Relaxed structures: BaSc2ZrO6

In BaSc2ZrO6, every Ba atom was replaced by Mg, Ca, Sr or Pb. Each began in the structure of BaSc2ZrO6, and the atoms and the lattice relaxed within its symmetry.

PbSc2ZrO6 (P4/mmm), unstable to distortion according to a learned potential, relaxed in PBEsol:
{"group": "P4/mmm", "cell": {"a": 3.899, "c": 8.176}, "sites": [["O", "1a", 0, 0, 0], ["O", "1b", 0, 0, 0.5], ["O", "4i", 0, 0.5, 0.1915], ["Pb", "1d", 0.5, 0.5, 0.5], ["Sc", "2g", 0, 0, 0.2414], ["Zr", "1c", 0.5, 0.5, 0]]}
